Relaxed structures: BaPd2Au

Films of BaPd2Au were cut with (10-10) or (11-20) faces. Each has the bulk's composition, and bare surfaces. Indices refer to the conventional cell of the ordered crystal (R-3m). The in-plane lattice was held at the bulk's, and all atoms relaxed.

BaPd2Au (R-3m), relaxed in LDA (SIESTA):
{"group": "R-3m", "cell": {"a": 4.562, "c": 15.359}, "sites": [["Au", "3b", 0, 0, 0.5], ["Ba", "3a", 0, 0, 0], ["Pd", "6c", 0, 0, 0.1914]]}

The (10-10) surface of BaPd2Au (R-3m), 8.0 Å film, relaxed in LDA (SIESTA):
24
Lattice="15.3607 0 0 0 4.5612 0 0 0 19.6713" pbc="T T F"
Au 2.682 2.281 6.624
Pd 7.329 2.281 6.586
Ba 10.218 2.281 6.714
Pd 13.165 2.281 6.754
Ba 5.176 0 7.8
Pd 8.138 0 7.792
Pd 2.285 0 7.884
Au 12.503 0 7.861
Ba 0.03 2.281 9.013
Au 7.781 2.281 9.168
Pd 2.996 2.281 9.259
Pd 12.328 2.281 9.261
Pd 7.244 0 10.412
Pd 13.273 0 10.41
Au 2.459 0 10.503
Ba 10.211 0 10.658
Pd 7.955 2.281 11.787
Au 13.098 2.281 11.81
Pd 2.102 2.281 11.88
Ba 5.065 2.281 11.871
Pd 12.437 0 12.918
Ba 0.023 0 12.958
Au 7.558 0 13.047
Pd 2.912 0 13.086

The (11-20) surface of BaPd2Au (R-3m), 11.6 Å film, relaxed in r2SCAN (our DFT code):
20
Lattice="7.515 -0.0061 0 -1.7127 5.6354 0 0 0 22.2441" pbc="T T F"
Au -0.856 2.818 6.441
Ba 2.901 2.815 6.376
Pd 4.932 0.712 6.509
Pd 0.871 4.917 6.509
Ba 0 0 8.676
Au 3.758 -0.003 8.818
Pd 5.432 2.156 8.798
Pd 0.371 3.473 8.798
Pd 4.97 0.702 11.122
Au -0.856 2.818 11.122
Ba 2.901 2.815 11.122
Pd 0.832 4.928 11.122
Au 3.758 -0.003 13.426
Pd 5.432 2.156 13.446
Pd 0.371 3.473 13.446
Ba 0 0 13.568
Pd 4.932 0.712 15.735
Pd 0.871 4.917 15.735
Au -0.856 2.818 15.803
Ba 2.901 2.815 15.868

The (11-20) surface of BaPd2Au (R-3m), 11.6 Å film, relaxed in PBEsol (our DFT code):
20
Lattice="7.436 0 0 -1.6901 5.5744 0 0 0 22.2441" pbc="T T F"
Pd 4.882 0.707 6.547
Au -0.845 2.787 6.489
Ba 2.873 2.787 6.471
Pd 0.864 4.868 6.547
Ba 0 0 8.707
Au 3.718 0 8.837
Pd 5.379 2.133 8.819
Pd 0.367 3.441 8.819
Pd 4.915 0.7 11.122
Au -0.845 2.787 11.122
Ba 2.873 2.787 11.122
Pd 0.83 4.874 11.122
Au 3.718 0 13.407
Pd 5.379 2.133 13.425
Pd 0.367 3.441 13.425
Ba 0 0 13.537
Pd 4.882 0.707 15.697
Pd 0.864 4.868 15.697
Au -0.845 2.787 15.755
Ba 2.873 2.787 15.773

The (11-20) surface of BaPd2Au (R-3m), 11.6 Å film, relaxed in LDA (SIESTA):
20
Lattice="7.3454 -0.0076 0 -1.6752 5.5086 0 0 0 22.2441" pbc="T T F"
Au -0.838 2.754 6.548
Pd 4.868 0.641 6.611
Ba 2.835 2.751 6.582
Pd 0.802 4.86 6.611
Ba 0 0 8.782
Pd 5.284 2.13 8.842
Pd 0.386 3.371 8.842
Au 3.673 -0.004 8.87
Pd 4.888 0.657 11.122
Au -0.838 2.754 11.122
Ba 2.835 2.751 11.122
Pd 0.782 4.844 11.122
Au 3.673 -0.004 13.374
Pd 5.284 2.13 13.402
Pd 0.386 3.371 13.402
Ba 0 0 13.462
Pd 4.868 0.641 15.633
Pd 0.802 4.86 15.633
Au -0.838 2.754 15.696
Ba 2.835 2.751 15.662
